Relaxed structures: W3Mo2

Films of W3Mo2 with (100) faces were cut to different thicknesses. Each has the bulk's composition, and bare surfaces. Indices refer to the conventional cell of the ordered crystal (C2/m). On the cubic axes of the simpler crystal in which Mo and W aren't told apart, (100) is of the type {211}. The in-plane lattice was held at the bulk's, and all atoms relaxed.

W3Mo2 (C2/m), relaxed in PBE (Quantum ESPRESSO):
{"group": "C2/m", "cell": {"a": 13.09, "b": 4.486, "c": 2.747, "beta": 97.97}, "sites": [["Mo", "4i", 0.0999, 0.5, 0.3998], ["W", "2a", 0, 0, 0], ["W", "4i", 0.2, 0, 0.7977]]}

The (100) surface of W3Mo2 (C2/m), 6.5 Å film, relaxed in PBE (Quantum ESPRESSO):
5
Lattice="4.4859 0 0 0 2.7471 0 0 0 18.1907" pbc="T T F"
W 2.243 2.714 6.656
Mo 0 0.855 7.778
W 2.243 1.839 9.095
Mo 0 0.077 10.413
W 2.243 0.965 11.534

The (100) surface of W3Mo2 (C2/m), 13.0 Å film, relaxed in PBE (Quantum ESPRESSO):
10
Lattice="4.4859 0 0 0 2.7471 0 0 0 24.6799" pbc="T T F"
W 2.243 2.733 6.684
Mo 0 0.912 7.764
W 2.243 1.891 9.102
Mo 0 0.03 10.38
W 2.243 0.936 11.708
W 0 1.835 12.972
Mo 2.243 2.741 14.3
W 0 0.88 15.577
Mo 2.243 1.86 16.916
W 0 0.039 17.996

The (100) surface of W3Mo2 (C2/m), 19.5 Å film, relaxed in PBE (Quantum ESPRESSO):
15
Lattice="4.4859 0 0 0 2.7471 0 0 0 31.169" pbc="T T F"
W 2.243 2.704 6.687
Mo 0 0.898 7.763
W 2.243 1.871 9.1
Mo 0 0.018 10.381
W 2.243 0.92 11.709
W 0 1.842 12.987
Mo 2.243 0.019 14.285
W 0 0.932 15.585
Mo 2.243 1.844 16.884
W 0 0.021 18.182
W 2.243 0.944 19.46
Mo 0 1.845 20.788
W 2.243 2.74 22.069
Mo 0 0.965 23.406
W 2.243 1.907 24.482
